Computed properties of ScPb2PSe6 (Fm-3m)

This crystal was modelled from ScPb2AsS6 (Fm-3m; itself made from ScPb2TaO6 by substitution) by replacing As by P, then replacing S by Se.

How was it computed?
We optimised the atoms and lattice with plane-wave PBEsol in VASP, keeping the symmetry. For comparison we relaxed it with the machine-learned potential PET-MAD-S 1.6.

Computing times, on virtual CPUs of a shared server
Method | k-points | One run
PBEsol (VASP) | 6×6×6 | 2.2 min on 1 CPU
PET-MAD-S 1.6 | n/a | under 1 s on 1 CPU
One run is the wall time to compute the 10-atom cell from scratch, at fixed geometry with those k-points, plus any analysis of its bands, orbitals and charges, which differs between methods.

A machine-learned potential finds that this structure, once disturbed, distorts and gains at least 254 meV per atom. The density of states is a broadened average over interpolated bands, and can be 20% or more from the value at the Fermi level itself. The formation energy's elemental references include orthorhombic P.

Where are the atoms?
The crystal is cubic (Fm-3m). Its primitive cell in extended XYZ format, in Å:
10
Lattice="0 4.9568 4.9568 4.9568 0 4.9568 4.9568 4.9568 0" pbc="T T T"
Se 4.957 4.957 2.562
Se 4.957 4.957 7.352
Se 4.957 7.352 4.957
Se 4.957 2.562 4.957
Se 7.352 4.957 4.957
Se 2.562 4.957 4.957
Sc 0 0 0
P 4.957 4.957 4.957
Pb 2.478 2.478 2.478
Pb 7.435 7.435 7.435

What is known of its stability?
At 0 K, PET-MAD-S 1.6 finds it unstable, with imaginary vibration at the zone centre (down to 109i cm⁻¹).

What does the calculation predict?
Property | PBEsol | PET-MAD-S 1.6
Formation energy (eV/atom) | −0.297 | −0.327
Volume per atom (Å³) | 24.36 | 25.27
Density of states at E_F (states/eV per atom) | 0.58 | n/a

It has no band gap in PBEsol, and the states at the Fermi level are mainly Se p.